Computed properties of ZnCu2Al3 (P4/mmm)

ZnCu2Al3 was derived from PdCu2Al3 (P4/mmm) by replacing Pd by Au, then replacing Au by Zn.

Structure relaxed by r2SCAN in the program VASP. Relaxed separately: the machine-learned potential SevenNet-0.

Computing times, on virtual CPUs of a shared Intel Xeon server
Method | k-points | One run
r2SCAN (VASP) | 12×12×5 | 3.3 min on 2 CPUs
LAK (VASP) | 12×12×5 | 10 min on 1 CPU
OFR2 (VASP) | 12×12×5 | 59 s on 6 CPUs
SevenNet-0 | n/a | under 1 s on 1 CPU
One run is the wall time to compute the 6-atom cell from scratch, at fixed geometry with those k-points, plus any analysis of its bands, orbitals and charges, which differs between methods.

A machine-learned potential finds that this structure, once disturbed, distorts and gains at least 22 meV per atom. The density of states is a broadened average over interpolated bands, and can be 20% or more from the value at the Fermi level itself.

Formation energy (eV/atom): r2SCAN gives −0.041, SevenNet-0 gives −0.094
Volume per atom (Å³): r2SCAN gives 13.94, SevenNet-0 gives 14.26
Density of states at E_F (states/eV per atom): r2SCAN gives 0.27

It has no band gap in r2SCAN.

At 0 K, SevenNet-0 finds it unstable against strain.

The crystal is tetragonal (P4/mmm). Its primitive cell in extended XYZ format, in Å:
6
Lattice="3.252 0 0 0 3.252 0 0 0 7.9073" pbc="T T T"
Al 1.626 1.626 3.954
Al 1.626 1.626 1.35
Al 1.626 1.626 6.557
Cu 0 0 2.633
Cu 0 0 5.274
Zn 0 0 0